AgPdSn (F-43m)

This crystal was derived from AgAuSn (F-43m) by replacing Au by Pd.

We optimised the atoms and lattice with plane-wave r2SCAN in VASP, keeping the symmetry. We then ran the hybrid M06-SX (VASP) and RPA@r2SCAN (VASP) on the result. For comparison we relaxed it with PBEsol (VASP).

Computing times, on virtual CPUs of a shared Intel Xeon server
Method | k-points | One run
r2SCAN (VASP) | 11×11×11 | not given
PBEsol (VASP) | 11×11×11 | not given
rSCAN (GPAW) | 11×11×11 | 8.7 min on 2 CPUs
M06-SX (VASP) | 10×10×10 | not given
RPA@r2SCAN (VASP) | n/a | not given
PBEsol+DMFT (w2dynamics) | 16×16×16 | not given
One run is the wall time to compute the 3-atom cell from scratch, at fixed geometry with those k-points, plus any analysis of its bands, orbitals and charges, which differs between methods. M06-SX (VASP) takes its exact exchange from every second k-point along each axis. The RPA's time for a cell covers about twenty starts of its program, on the primitive cell and several k-meshes, which count as one run. DMFT's k-points and times are for primitive cells, which can have fewer atoms, and one run covers its bands and all the iterations of its loop.

The RPA's numerical error is about 5 meV per atom in a crystal with a clear gap and 15 in one without, or at times three times that, so it doesn't resolve smaller differences. The Fermi velocity is from interpolated bands, which at times puts it 10 to 20% too low. M06-SX tends to make a metal's bands too wide and its moments too large, so a GGA is often nearer to measurement. M06-SX is a screened hybrid meta-GGA of the Minnesota family, meant for both molecules and solids. The density of states is a broadened average over interpolated bands, and can be 20% or more from the value at the Fermi level itself.

The crystal is cubic (F-43m). Its primitive cell in extended XYZ format, in Å:
3
Lattice="0 3.1408 3.1408 3.1408 0 3.1408 3.1408 3.1408 0" pbc="T T T"
Ag 0 0 0
Sn 3.141 3.141 3.141
Pd 4.711 4.711 4.711

Property | Method and value
Formation energy (eV/atom) | r2SCAN gives −0.178, PBEsol gives −0.203, RPA@r2SCAN gives −0.187
Volume per atom (Å³) | r2SCAN gives 20.66, PBEsol gives 20.09
Bulk modulus (GPa) | r2SCAN gives 100, PBEsol gives 107
Density of states at E_F (states/eV per atom) | r2SCAN gives 0.42, M06-SX gives 0.34, PBEsol gives 0.43
Shear modulus (GPa) | r2SCAN gives 7, PBEsol gives 9
Debye temperature from elasticity (K) | r2SCAN gives 113, PBEsol gives 122
Highest phonon at Γ (cm⁻¹) | PBEsol gives 183
Mean Fermi velocity (10⁵ m/s) | r2SCAN gives 10.6, M06-SX gives 13.1, PBEsol gives 10.3

It has no band gap in r2SCAN. It has none in M06-SX either. Dynamical mean-field theory (PBEsol+DMFT in w2dynamics; U = 5.1 eV and J = 0.7 eV on Pd d) describes the paramagnet at 600 K. Such results depend on U and J. The paramagnet is a Fermi liquid. It has a mass enhancement of 1.0 and no large unscreened d moment.

At 0 K, PBEsol finds no imaginary vibration at the zone centre.